Relaxed structures: Mg4La2IrCu

One point defect at a time was put into Mg4La2IrCu: Ir-on-Mg antisite (next to 1 Cu, 2 Ir, 5 La and 4 Mg); Ir interstitial; O interstitial. The perfect cell has 24 atoms. Its lattice was held, and the atoms relaxed.

A neutral Ir-on-Mg antisite (next to 1 Cu, 2 Ir, 5 La and 4 Mg) in Mg4La2IrCu (Amm2), 24-atom cell, relaxed in r2SCAN:
24
Lattice="0 6.4446 5.1569 0 -6.4446 5.1569 8.3359 0 0" pbc="T T T"
La 4.165 0 1.326
Mg 6.759 -2.188 2.313
Mg 1.56 -2.125 2.301
Mg 1.56 2.125 2.301
Mg 6.759 2.188 2.313
Ir 8.331 0 2.919
Cu 4.134 -2.175 3.432
Cu 4.134 2.175 3.432
Mg 2.469 -4.403 4.122
Mg 2.469 4.403 4.122
Mg 5.822 -4.251 4.236
Mg 5.847 0 4.197
Mg 5.822 4.251 4.236
Mg 2.481 0 4.258
La 0.114 -2.002 5.325
La 0.114 2.002 5.325
La 4.003 -2.002 6.4
La 4.003 2.002 6.4
Ir 2.011 0 7.067
Mg 6.704 0 7.452
Ir 8.305 -2.116 8.143
Ir 8.305 2.116 8.143
Cu 4.144 0 8.687
La 0.017 0 10.236

A neutral Ir-on-Mg antisite (next to 1 Cu, 2 Ir, 5 La and 4 Mg) in Mg4La2IrCu (Amm2), 24-atom cell, relaxed in PBEsol:
24
Lattice="0 6.3333 5.105 0 -6.3333 5.105 8.3171 0 0" pbc="T T T"
La 4.168 0 1.329
Mg 1.572 -2.089 2.24
Mg 1.572 2.089 2.24
Mg 6.733 -2.165 2.252
Mg 6.733 2.165 2.252
Ir 8.304 0 2.931
Cu 4.126 -2.14 3.403
Cu 4.126 2.14 3.403
Mg 2.48 -4.329 4.126
Mg 2.48 4.329 4.126
Mg 5.818 -4.182 4.209
Mg 2.477 0 4.232
Mg 5.818 0 4.183
Mg 5.818 4.182 4.209
La 0.107 -1.978 5.219
La 0.107 1.978 5.219
La 3.969 -1.97 6.363
La 3.969 1.97 6.363
Ir 1.938 0 7.043
Mg 6.675 0 7.33
Ir 0.013 -2.05 8.055
Ir 0.013 2.05 8.055
Cu 4.143 0 8.597
La 0.014 0 10.113

A neutral Ir interstitial in Mg4La2IrCu (Amm2), 24-atom cell, relaxed in r2SCAN:
25
Lattice="0 6.4446 5.1569 0 -6.4446 5.1569 8.3359 0 0" pbc="T T T"
La 3.7 0 1.055
Cu 6.325 0 1.203
Mg 1.466 -2.207 2.136
Mg 1.466 2.207 2.136
Mg 6.616 -2.304 2.209
Mg 6.616 2.304 2.209
Ir 8.289 0 2.857
Cu 4.085 -2.166 3.342
Cu 4.085 2.166 3.342
Mg 5.702 0 3.966
Mg 2.475 -4.214 4.051
Mg 2.414 0 4.083
Mg 2.475 4.214 4.051
Mg 5.752 -4.476 4.212
Mg 5.752 4.476 4.212
La 8.251 -2.107 5.036
La 8.251 2.107 5.036
La 4.089 -1.982 6.365
La 4.089 1.982 6.365
Mg 1.553 0 7.247
Mg 6.657 0 7.329
Ir 8.267 -2.115 7.976
Ir 8.267 2.115 7.976
Ir 4.004 0 8.501
La 0.225 0 10.082

A neutral Ir interstitial in Mg4La2IrCu (Amm2), 24-atom cell, relaxed in PBEsol:
25
Lattice="0 6.3333 5.105 0 -6.3333 5.105 8.3171 0 0" pbc="T T T"
La 3.681 0 1.061
Cu 6.294 0 1.174
Mg 1.471 -2.179 2.084
Mg 1.471 2.179 2.084
Mg 6.595 -2.284 2.166
Mg 6.595 2.284 2.166
Ir 8.264 0 2.827
Cu 4.081 -2.129 3.293
Cu 4.081 2.129 3.293
Mg 5.69 0 3.942
Mg 2.47 -4.13 4.034
Mg 2.47 4.13 4.034
Mg 2.411 0 4.057
Mg 5.74 -4.391 4.193
Mg 5.74 4.391 4.193
La 8.231 -2.068 4.967
La 8.231 2.068 4.967
La 4.081 -1.946 6.304
La 4.081 1.946 6.304
Mg 1.555 0 7.155
Mg 6.632 0 7.236
Ir 8.254 -2.078 7.929
Ir 8.254 2.078 7.929
Ir 3.996 0 8.42
La 0.227 0 9.985

A neutral O interstitial in Mg4La2IrCu (Amm2), 24-atom cell, relaxed in r2SCAN:
25
Lattice="0 6.4446 5.1569 0 -6.4446 5.1569 8.3359 0 0" pbc="T T T"
La 8.205 0.086 0.14
La 4.093 0.086 1.34
Mg 1.5 -2.106 2.348
Mg 6.634 -2.11 2.333
Mg 1.5 2.278 2.348
Mg 6.634 2.282 2.333
Ir 8.259 0.086 3.069
Cu 4.09 -2.062 3.475
Cu 4.09 2.234 3.475
Mg 2.454 0.086 4.129
Mg 5.757 0.086 4.22
Mg 2.432 -4.186 4.341
Mg 5.688 -4.171 4.294
Mg 5.688 4.343 4.294
Mg 2.432 4.358 4.341
La 8.226 -2.04 5.252
La 8.226 2.212 5.252
O 2.595 0.086 6.087
La 3.942 -1.866 6.451
La 3.942 2.038 6.451
Mg 6.639 0.086 7.542
Mg 1.436 0.086 7.666
Ir 8.234 -2.059 8.241
Ir 8.234 2.231 8.241
Cu 4.112 0.086 8.85

A neutral O interstitial in Mg4La2IrCu (Amm2), 24-atom cell, relaxed in PBEsol:
25
Lattice="0 6.3333 5.105 0 -6.3333 5.105 8.3171 0 0" pbc="T T T"
La 8.178 0.084 0.118
La 4.088 0.084 1.341
Mg 1.502 -2.063 2.295
Mg 6.603 -2.061 2.282
Mg 1.502 2.232 2.295
Mg 6.603 2.23 2.282
Ir 8.229 0.084 3.065
Cu 4.074 -2.033 3.438
Cu 4.074 2.202 3.438
Mg 2.445 0.084 4.104
Mg 5.731 0.084 4.211
Mg 2.42 -4.12 4.312
Mg 5.674 -4.103 4.269
Mg 2.42 4.288 4.312
Mg 5.674 4.272 4.269
La 8.195 -2.025 5.177
La 8.195 2.193 5.177
O 2.691 0.084 6.059
La 3.952 -1.859 6.403
La 3.952 2.028 6.403
Mg 6.617 0.084 7.425
Mg 1.427 0.084 7.561
Ir 8.206 -2.032 8.174
Ir 8.206 2.201 8.174
Cu 4.1 0.084 8.756
